Relaxed structures: ZrMn2

Superlattices of ZrMn2 and LaMn2 were built with (001) interfaces. Each has n planes of Zr and then n of La, and n was varied. Each stands free: its atoms and lattice relaxed, so the two kinds of layer share one in-plane lattice. The two pure crystals are given unstrained, in the same structure.

ZrMn2 (Fd-3m), spin-polarized, relaxed in LDA (GPAW) (doubtful):
{"group": "Fd-3m", "origin": 2, "cell": {"a": 6.851}, "sites": [["Mn", "16d", 0, 0, 0.5], ["Zr", "8a", 0.125, 0.125, 0.125]]}

ZrMn2 (Fd-3m), spin-polarized, relaxed in rSCAN (GPAW) (doubtful):
{"group": "Fd-3m", "origin": 2, "cell": {"a": 7.063}, "sites": [["Mn", "16d", 0, 0, 0.5], ["Zr", "8a", 0.125, 0.125, 0.125]]}

LaZrMn4 (F-43m), 1 + 1 superlattice, spin-polarized, relaxed in LDA (GPAW) (doubtful):
{"group": "F-43m", "cell": {"a": 7.03}, "sites": [["La", "4c", 0.25, 0.25, 0.25], ["Mn", "16e", 0.1257, 0.1257, 0.8743], ["Zr", "4b", 0, 0, 0.5]]}

LaZrMn4 (F-43m), 1 + 1 superlattice, spin-polarized, relaxed in rSCAN (GPAW) (doubtful):
{"group": "F-43m", "cell": {"a": 7.776}, "sites": [["La", "4c", 0.25, 0.25, 0.25], ["Mn", "16e", 0.1277, 0.1277, 0.8723], ["Zr", "4b", 0, 0, 0.5]]}

LaMn2 (Fd-3m), spin-polarized, not the ground state, relaxed in PBEsol (VASP):
{"group": "Fd-3m", "origin": 2, "cell": {"a": 7.365}, "sites": [["La", "8a", 0.125, 0.125, 0.125], ["Mn", "16d", 0, 0, 0.5]]}

LaMn2 (Fd-3m), spin-polarized, not the ground state, relaxed in LDA (GPAW):
{"group": "Fd-3m", "origin": 2, "cell": {"a": 7.242}, "sites": [["La", "8a", 0.125, 0.125, 0.125], ["Mn", "16d", 0, 0, 0.5]]}
